Relaxed structures: Sc2NbB6

Shear strain was applied to Sc2NbB6 between [11-20] and [1-100]. The strain is the decrease of the right angle between them, in hundredths of a radian. Indices refer to the conventional cell of the ordered crystal (P6/mmm). On the hexagonal axes of the simpler crystal in which Sc and Nb aren't told apart, [11-20] is of the type <10-10> and [1-100] is of the type <11-20>. Only the atoms relaxed in the strained cells.

Sc2NbB6 (P6/mmm), relaxed in PBEsol (GPAW):
{"group": "P6/mmm", "cell": {"a": 5.37, "c": 3.388}, "sites": [["B", "6k", 0, 0.3311, 0.5], ["Nb", "1a", 0, 0, 0], ["Sc", "2c", "1/3", "2/3", 0]]}

Sc2NbB6 (P6/mmm), relaxed in rSCAN (VASP):
{"group": "P6/mmm", "cell": {"a": 5.387, "c": 3.432}, "sites": [["B", "6k", 0, 0.3308, 0.5], ["Nb", "1a", 0, 0, 0], ["Sc", "2c", "1/3", "2/3", 0]]}

Sc2NbB6 (P6/mmm), relaxed in SCAN+rVV10 (VASP):
{"group": "P6/mmm", "cell": {"a": 5.38, "c": 3.431}, "sites": [["B", "6k", 0, 0.3309, 0.5], ["Nb", "1a", 0, 0, 0], ["Sc", "2c", "1/3", "2/3", 0]]}

Sc2NbB6 (P6/mmm), +1.8% shear strain between [11-20] and [1-100], relaxed in r2SCAN (VASP):
{"group": "P2/m", "cell": {"a": 5.356, "b": 3.44, "c": 5.398, "beta": 119.22}, "sites": [["B", "2n", 0.0001, 0.5, 0.6692], ["B", "2n", 0.3304, 0.5, 0.3303], ["B", "2n", 0.3311, 0.5, 0], ["Nb", "1a", 0, 0, 0], ["Sc", "2m", 0.3334, 0, 0.6667]]}

Sc2NbB6 (P6/mmm), +1.8% shear strain between [11-20] and [1-100], relaxed in PBEsol (GPAW):
{"group": "P2/m", "cell": {"a": 5.328, "b": 3.388, "c": 5.37, "beta": 119.22}, "sites": [["B", "2n", 0.0003, 0.5, 0.669], ["B", "2n", 0.331, 0.5, 0.3308], ["B", "2n", 0.3313, 0.5, 0.9999], ["Nb", "1a", 0, 0, 0], ["Sc", "2m", 0.3333, 0, 0.6666]]}

Sc2NbB6 (P6/mmm), +1.8% shear strain between [11-20] and [1-100], relaxed in SCAN+rVV10 (VASP):
{"group": "P2/m", "cell": {"a": 5.338, "b": 3.431, "c": 5.38, "beta": 119.22}, "sites": [["B", "2n", 0.0001, 0.5, 0.6691], ["B", "2n", 0.3305, 0.5, 0.3305], ["B", "2n", 0.3312, 0.5, 0], ["Nb", "1a", 0, 0, 0], ["Sc", "2m", 0.3334, 0, 0.6667]]}

Sc2NbB6 (P6/mmm), +3.6% shear strain between [11-20] and [1-100], relaxed in r2SCAN (VASP):
{"group": "P2/m", "cell": {"a": 5.314, "b": 3.44, "c": 5.399, "beta": 118.44}, "sites": [["B", "2n", 0.0003, 0.5, 0.6692], ["B", "2n", 0.33, 0.5, 0.3298], ["B", "2n", 0.3314, 0.5, 0.9999], ["Nb", "1a", 0, 0, 0], ["Sc", "2m", 0.3334, 0, 0.6667]]}

Sc2NbB6 (P6/mmm), +3.6% shear strain between [11-20] and [1-100], relaxed in PBEsol (GPAW):
{"group": "P2/m", "cell": {"a": 5.286, "b": 3.388, "c": 5.371, "beta": 118.44}, "sites": [["B", "2n", 0.0006, 0.5, 0.669], ["B", "2n", 0.3308, 0.5, 0.3304], ["B", "2n", 0.3314, 0.5, 0.9997], ["Nb", "1a", 0, 0, 0], ["Sc", "2m", 0.3334, 0, 0.6666]]}

Sc2NbB6 (P6/mmm), +3.6% shear strain between [11-20] and [1-100], relaxed in SCAN+rVV10 (VASP):
{"group": "P2/m", "cell": {"a": 5.296, "b": 3.431, "c": 5.381, "beta": 118.44}, "sites": [["B", "2n", 0.0002, 0.5, 0.669], ["B", "2n", 0.33, 0.5, 0.3299], ["B", "2n", 0.3316, 0.5, 0], ["Nb", "1a", 0, 0, 0], ["Sc", "2m", 0.3336, 0, 0.6666]]}

Sc2NbB6 (P6/mmm), +5.4% shear strain between [11-20] and [1-100], relaxed in r2SCAN (VASP):
{"group": "P2/m", "cell": {"a": 5.272, "b": 3.44, "c": 5.4, "beta": 117.66}, "sites": [["B", "2n", 0.0004, 0.5, 0.669], ["B", "2n", 0.3295, 0.5, 0.3291], ["B", "2n", 0.3316, 0.5, 0.9999], ["Nb", "1a", 0, 0, 0], ["Sc", "2m", 0.3335, 0, 0.6666]]}

Sc2NbB6 (P6/mmm), +5.4% shear strain between [11-20] and [1-100], relaxed in PBEsol (GPAW):
{"group": "P2/m", "cell": {"a": 5.245, "b": 3.388, "c": 5.372, "beta": 117.66}, "sites": [["B", "2n", 0.0009, 0.5, 0.669], ["B", "2n", 0.3305, 0.5, 0.3299], ["B", "2n", 0.3314, 0.5, 0.9996], ["Nb", "1a", 0, 0, 0], ["Sc", "2m", 0.3335, 0, 0.6666]]}

Sc2NbB6 (P6/mmm), +5.4% shear strain between [11-20] and [1-100], relaxed in rSCAN (VASP):
{"group": "P2/m", "cell": {"a": 5.262, "b": 3.432, "c": 5.389, "beta": 117.66}, "sites": [["B", "2n", 0.0005, 0.5, 0.669], ["B", "2n", 0.3294, 0.5, 0.3291], ["B", "2n", 0.3317, 0.5, 0.9999], ["Nb", "1a", 0, 0, 0], ["Sc", "2m", 0.3336, 0, 0.6665]]}

Sc2NbB6 (P6/mmm), +5.4% shear strain between [11-20] and [1-100], relaxed in SCAN+rVV10 (VASP):
{"group": "P2/m", "cell": {"a": 5.255, "b": 3.431, "c": 5.382, "beta": 117.66}, "sites": [["B", "2n", 0.0001, 0.5, 0.6685], ["B", "2n", 0.3294, 0.5, 0.3294], ["B", "2n", 0.3316, 0.5, 0.9999], ["Nb", "1a", 0, 0, 0], ["Sc", "2m", 0.3347, 0, 0.6679]]}
